Relaxed structures: MgGaAlSe2TeS

The S and Te atoms of MgGaAlSe2TeS were arranged in different patterns on the sites that they share. All patterns used one cell of 21 atoms with 6 of these sites, and the atoms and the lattice relaxed.

MgGaAlSe2TeS (P1), P1 order with 100% unlike pairs, relaxed in HSE06 (VASP):
21
Lattice="-4.211 -5.5039 -0.0166 -0.1666 -0.0698 -8.3074 8.0355 -5.3101 -4.2465" pbc="T T T"
Al 5.673 -8.254 -10.487
S 3.854 -6.907 -10.542
Mg 3.857 -5.501 -8.515
Se 1.661 -4.141 -8.371
Se 1.789 -9.547 -8.349
Ga -0.264 -5.628 -8.259
Se -2.22 -4.196 -8.281
S -0.173 -6.949 -6.363
Al 1.646 -8.295 -6.308
Te 3.953 -7.081 -6.209
Te -0.056 -1.729 -6.141
Mg -0.17 -5.542 -4.336
Se -2.366 -4.182 -4.191
Se 1.973 -4.085 -4.153
Se 5.854 -4.03 -4.242
Ga 3.929 -5.517 -4.131
Ga -0.08 -0.166 -4.063
S 0.011 -1.486 -2.167
Al 1.831 -2.832 -2.113
Te -0.074 -7.122 -2.03
Mg 0.015 -0.08 -0.14

MgGaAlSe2TeS (P1), P1 order with 100% unlike pairs, relaxed in PBEsol (VASP):
21
Lattice="-4.1599 -5.4548 -0.0237 -0.1705 -0.0757 -8.23 7.9783 -5.2992 -4.2059" pbc="T T T"
Al 5.635 -8.222 -10.393
S 3.773 -6.921 -10.442
Mg 3.835 -5.477 -8.448
Se 1.807 -9.458 -8.335
Se -2.182 -4.132 -8.266
Ga -0.256 -5.599 -8.178
Se 1.658 -4.097 -8.241
Al 1.646 -8.248 -6.256
S -0.216 -6.948 -6.305
Te 3.982 -7.07 -6.152
Te -0.007 -1.744 -6.084
Mg -0.154 -5.504 -4.311
Se 1.977 -4.029 -4.173
Ga 3.903 -5.497 -4.086
Se -2.331 -4.123 -4.104
Se 5.818 -3.994 -4.149
Ga -0.086 -0.171 -4.017
Al 1.817 -2.82 -2.095
S -0.045 -1.52 -2.144
Te -0.007 -7.096 -2.015
Mg 0.016 -0.076 -0.15

MgGaAlSe2TeS (P1), P1 order with 100% unlike pairs, relaxed in r2SCAN (VASP):
21
Lattice="-4.1949 -5.5202 -0.0163 -0.1667 -0.0692 -8.2896 8.0262 -5.3422 -4.2364" pbc="T T T"
Al 5.668 -8.295 -10.463
S 3.846 -6.947 -10.517
Mg 3.856 -5.527 -8.502
Se 1.801 -9.586 -8.336
Se -2.207 -4.208 -8.269
Se 1.668 -4.16 -8.345
Ga -0.257 -5.65 -8.238
Al 1.649 -8.331 -6.293
S -0.172 -6.983 -6.347
Te 3.959 -7.107 -6.196
Te -0.049 -1.728 -6.129
Mg -0.162 -5.563 -4.332
Se -2.35 -4.196 -4.175
Se 5.853 -4.054 -4.225
Ga 3.928 -5.544 -4.119
Se 1.978 -4.103 -4.15
Ga -0.08 -0.166 -4.052
S 0.004 -1.5 -2.161
Al 1.826 -2.847 -2.106
Te -0.059 -7.143 -2.026
Mg 0.015 -0.079 -0.146

MgGaAlSe2TeS (P1), P1 order with 67% unlike pairs, relaxed in HSE06 (VASP):
21
Lattice="-4.0769 -5.3787 0.054 -0.1441 0.0253 -8.3151 8.2112 -5.4649 -4.2134" pbc="T T T"
Te 3.896 -7.033 -10.533
Se 2.117 -9.437 -8.288
Se 1.859 -4.047 -8.253
Ga -0.031 -5.562 -8.185
Mg 4.023 -5.466 -8.209
Se -1.984 -4.119 -8.152
Mg -0.165 -0.029 -8.148
Al 2.054 -8.133 -6.27
S 0.118 -6.94 -6.337
S 3.948 -6.887 -6.189
Al -2.024 -2.789 -6.164
S -0.218 -1.419 -6.104
Mg -0.035 -5.56 -4.306
Ga 4.051 -5.519 -4.324
Se 6.013 -4.085 -4.327
Se -2.168 -4.098 -4.156
Se 2.094 -4.077 -4.232
Ga -0.098 -0.098 -4.202
Al 2.013 -3.006 -2.085
Te -0.211 -1.656 -2.125
Te 0.177 -7.089 -1.984

MgGaAlSe2TeS (P1), P1 order with 67% unlike pairs, relaxed in PBEsol (VASP):
21
Lattice="-4.0492 -5.3347 0.054 -0.1454 0.0277 -8.2373 8.1404 -5.4083 -4.1697" pbc="T T T"
Te 3.809 -6.99 -10.436
Se 2.094 -9.325 -8.267
Ga -0.033 -5.509 -8.107
Mg 3.984 -5.406 -8.128
Se -1.974 -4.054 -8.118
Se 1.835 -3.966 -8.115
Mg -0.163 -0.028 -8.064
S 0.065 -6.91 -6.279
Al 2.033 -8.06 -6.216
S 3.96 -6.858 -6.134
Al -2.009 -2.761 -6.097
S -0.161 -1.442 -6.043
Mg -0.044 -5.503 -4.267
Ga 4.009 -5.465 -4.291
Se 2.071 -3.997 -4.247
Se 5.957 -4.015 -4.24
Ga -0.094 -0.103 -4.157
Se -2.162 -4.03 -4.054
Al 1.989 -2.978 -2.062
Te -0.27 -1.674 -2.099
Te 0.215 -7.055 -1.966

MgGaAlSe2TeS (P1), P1 order with 67% unlike pairs, relaxed in r2SCAN (VASP):
21
Lattice="-4.0758 -5.3879 0.0537 -0.1443 0.0253 -8.2978 8.1971 -5.4654 -4.2042" pbc="T T T"
Te 3.89 -7.029 -10.509
Se 2.109 -9.448 -8.277
Ga -0.037 -5.572 -8.168
Mg 4.017 -5.465 -8.184
Se 1.85 -4.049 -8.225
Se -1.989 -4.127 -8.139
Mg -0.165 -0.03 -8.127
Al 2.049 -8.142 -6.259
S 0.106 -6.956 -6.323
S 3.944 -6.897 -6.175
Al -2.017 -2.794 -6.152
S -0.203 -1.43 -6.094
Mg -0.04 -5.562 -4.303
Ga 4.043 -5.515 -4.316
Se 6.006 -4.084 -4.315
Se 2.084 -4.074 -4.235
Ga -0.094 -0.101 -4.195
Se -2.17 -4.103 -4.141
Al 2 -3.01 -2.079
Te -0.226 -1.658 -2.119
Te 0.166 -7.096 -1.983

MgGaAlSe2TeS (P1), P1 order with 50% unlike pairs, relaxed in HSE06 (VASP):
21
Lattice="-4.0709 -5.408 0.0606 -0.1385 0.0308 -8.284 8.1644 -5.4609 -4.1984" pbc="T T T"
Te 3.893 -7.102 -10.491
Se 2.066 -9.433 -8.252
Ga -0.087 -5.649 -8.291
Se 1.859 -4.18 -8.308
Se -1.964 -4.124 -8.253
Mg 4.048 -5.545 -8.172
Al 1.97 -8.119 -6.253
S 0.068 -6.896 -6.338
Al -2.022 -2.95 -6.178
Te 0.147 -1.549 -6.165
S 3.9 -6.918 -6.133
Ga 4.019 -5.54 -4.274
Se 5.879 -3.974 -4.274
Mg 4.017 -10.721 -4.125
Mg -0.05 -5.693 -4.099
Se -2.103 -4.09 -4.076
Se 2.055 -4.133 -4.102
Ga -0.055 -0.014 -4.095
Te -0.2 -1.623 -2.08
Al 2.085 -2.898 -2.029
S -0.126 -6.992 -1.92

MgGaAlSe2TeS (P1), P1 order with 50% unlike pairs, relaxed in PBEsol (VASP):
21
Lattice="-4.0461 -5.3662 0.0633 -0.1377 0.0356 -8.2128 8.0904 -5.3979 -4.1584" pbc="T T T"
Te 3.807 -7.068 -10.404
Se 2.033 -9.317 -8.236
Ga -0.096 -5.598 -8.222
Se 1.839 -4.119 -8.181
Se -1.943 -4.044 -8.234
Mg 4.019 -5.502 -8.097
S 0.003 -6.864 -6.286
Al 1.936 -8.047 -6.202
S 3.903 -6.897 -6.075
Al -1.987 -2.915 -6.121
Te 0.215 -1.545 -6.117
Ga 3.969 -5.491 -4.239
Se 5.795 -3.888 -4.186
Mg 3.966 -10.578 -4.063
Mg -0.068 -5.66 -4.057
Se 2.014 -4.068 -4.111
Ga -0.042 -0.004 -4.061
Se -2.085 -4.011 -3.984
Al 2.054 -2.871 -2.004
Te -0.248 -1.608 -2.049
S -0.089 -6.975 -1.897

MgGaAlSe2TeS (P1), P1 order with 50% unlike pairs, relaxed in r2SCAN (VASP):
21
Lattice="-4.0693 -5.4216 0.0601 -0.1382 0.0301 -8.2728 8.1467 -5.464 -4.1931" pbc="T T T"
Te 3.876 -7.111 -10.474
Ga -0.089 -5.659 -8.28
Se 1.855 -4.185 -8.291
Se 2.045 -9.444 -8.247
Mg 4.038 -5.553 -8.154
Se -1.965 -4.133 -8.247
S 0.057 -6.91 -6.328
Al 1.959 -8.134 -6.244
Al -2.019 -2.96 -6.168
Te 0.15 -1.55 -6.159
S 3.895 -6.939 -6.126
Ga 4.009 -5.553 -4.27
Se 5.862 -3.977 -4.264
Mg 4.002 -10.733 -4.123
Mg -0.054 -5.705 -4.091
Se -2.106 -4.1 -4.065
Se 2.048 -4.14 -4.104
Ga -0.061 -0.01 -4.095
Te -0.205 -1.62 -2.08
Al 2.083 -2.902 -2.029
S -0.123 -7.011 -1.918
